Relaxed structures: Zr3CN2

The C and N atoms of Zr3CN2 were arranged in different patterns on the sites that they share. All patterns used one cell of 12 atoms with 6 of these sites, and the atoms and the lattice relaxed.

Zr3CN2 (C2/m), C2/m order with 44% unlike pairs, relaxed in r2SCAN (VASP):
{"group": "C2/m", "cell": {"a": 16.999, "b": 3.275, "c": 5.678, "beta": 109.47}, "sites": [["C", "4i", 0.1657, 0.5, 0], ["N", "2a", 0, 0, 0], ["N", "2d", 0, 0.5, 0.5], ["N", "4i", 0.1644, 0, 0.4969], ["Zr", "4i", 0.0838, 0.5, 0.247], ["Zr", "4i", 0.0844, 0, 0.753], ["Zr", "4i", 0.2498, 0, 0.2474]]}

Zr3CN2 (C2/m), C2/m order with 44% unlike pairs, relaxed in PBEsol (VASP):
{"group": "C2/m", "cell": {"a": 16.873, "b": 3.251, "c": 5.632, "beta": 109.46}, "sites": [["C", "4i", 0.166, 0.5, 0.0002], ["N", "2a", 0, 0, 0], ["N", "2d", 0, 0.5, 0.5], ["N", "4i", 0.1647, 0, 0.4974], ["Zr", "4i", 0.0834, 0.5, 0.2476], ["Zr", "4i", 0.084, 0, 0.7522], ["Zr", "4i", 0.25, 0, 0.2489]]}

Zr3CN2 (C2/m), C2/m order with 50% unlike pairs, relaxed in r2SCAN (VASP):
{"group": "C2/m", "cell": {"a": 17.002, "b": 3.276, "c": 5.674, "beta": 109.49}, "sites": [["C", "4i", 0.0852, 0.5, 0.2531], ["N", "4i", 0.0845, 0, 0.75], ["N", "4i", 0.2489, 0, 0.2459], ["Zr", "2a", 0, 0, 0], ["Zr", "2d", 0, 0.5, 0.5], ["Zr", "4i", 0.1655, 0.5, 0.0005], ["Zr", "4i", 0.166, 0, 0.4982]]}

Zr3CN2 (C2/m), C2/m order with 50% unlike pairs, relaxed in PBEsol (VASP):
{"group": "C2/m", "cell": {"a": 16.871, "b": 3.251, "c": 5.63, "beta": 109.48}, "sites": [["C", "4i", 0.0849, 0, 0.7527], ["N", "4i", 0.0841, 0.5, 0.2499], ["N", "4i", 0.2489, 0.5, 0.7465], ["Zr", "2a", 0, 0, 0], ["Zr", "2d", 0, 0.5, 0.5], ["Zr", "4i", 0.1658, 0, 0.4997], ["Zr", "4i", 0.1664, 0.5, 0.9995]]}

Zr3CN2 (P-3m1), relaxed in r2SCAN (VASP):
{"group": "P-3m1", "cell": {"a": 3.278, "c": 8.011}, "sites": [["C", "1a", 0, 0, 0], ["N", "2d", "1/3", "2/3", 0.6603], ["Zr", "1b", 0, 0, 0.5], ["Zr", "2d", "1/3", "2/3", 0.1645]]}
